Relaxed structures: FePd3

The amount of Al in FePd3 was varied, by putting it in place of one Fe atom in cells of 32 and 16 atoms. In each cell the atoms and the lattice relaxed.

FePd3 (Pm-3m), spin-polarized, relaxed in mBEEF (VASP):
{"group": "Pm-3m", "cell": {"a": 3.844}, "sites": [["Fe", "1a", 0, 0, 0], ["Pd", "3c", 0, 0.5, 0.5]]}

Al substituting for Fe in FePd3 (Pm-3m), 12.5% Al, spin-polarized, relaxed in PBEsol (our DFT code):
{"group": "Pm-3m", "cell": {"a": 7.658}, "sites": [["Al", "1a", 0, 0, 0], ["Fe", "1b", 0.5, 0.5, 0.5], ["Fe", "3c", 0, 0.5, 0.5], ["Fe", "3d", 0, 0, 0.5], ["Pd", "12i", 0, 0.251, 0.251], ["Pd", "12j", 0.2503, 0.2503, 0.5]]}

Al substituting for Fe in FePd3 (Pm-3m), 12.5% Al, spin-polarized, relaxed in r2SCAN (our DFT code):
{"group": "Pm-3m", "cell": {"a": 7.722}, "sites": [["Al", "1a", 0, 0, 0], ["Fe", "1b", 0.5, 0.5, 0.5], ["Fe", "3c", 0, 0.5, 0.5], ["Fe", "3d", 0, 0, 0.5], ["Pd", "12i", 0, 0.2506, 0.2506], ["Pd", "12j", 0.2503, 0.2503, 0.5]]}

Al substituting for Fe in FePd3 (Pm-3m), 12.5% Al, spin-polarized, relaxed in mBEEF (VASP):
{"group": "Pm-3m", "cell": {"a": 7.688}, "sites": [["Al", "1a", 0, 0, 0], ["Fe", "1b", 0.5, 0.5, 0.5], ["Fe", "3c", 0, 0.5, 0.5], ["Fe", "3d", 0, 0, 0.5], ["Pd", "12i", 0, 0.2502, 0.2502], ["Pd", "12j", 0.2501, 0.2501, 0.5]]}

Al substituting for Fe in FePd3 (Pm-3m), 25% Al, spin-polarized, relaxed in PBEsol (our DFT code):
{"group": "Im-3m", "cell": {"a": 7.661}, "sites": [["Al", "2a", 0, 0, 0], ["Fe", "6b", 0, 0, 0.5], ["Pd", "24h", 0, 0.2507, 0.2507]]}

Al substituting for Fe in FePd3 (Pm-3m), 25% Al, spin-polarized, relaxed in r2SCAN (our DFT code):
{"group": "Im-3m", "cell": {"a": 7.724}, "sites": [["Al", "2a", 0, 0, 0], ["Fe", "6b", 0, 0, 0.5], ["Pd", "24h", 0, 0.2502, 0.2502]]}

Al substituting for Fe in FePd3 (Pm-3m), 25% Al, spin-polarized, relaxed in mBEEF (VASP):
{"group": "Im-3m", "cell": {"a": 7.685}, "sites": [["Al", "2a", 0, 0, 0], ["Fe", "6b", 0, 0, 0.5], ["Pd", "24h", 0, 0.25, 0.25]]}

Al substituting for Fe in FePd3 (Pm-3m), 25% Al, spin-polarized, relaxed in HSE06 (our DFT code):
{"group": "Im-3m", "cell": {"a": 7.74}, "sites": [["Al", "2a", 0, 0, 0], ["Fe", "6b", 0, 0, 0.5], ["Pd", "24h", 0, 0.2499, 0.2499]]}
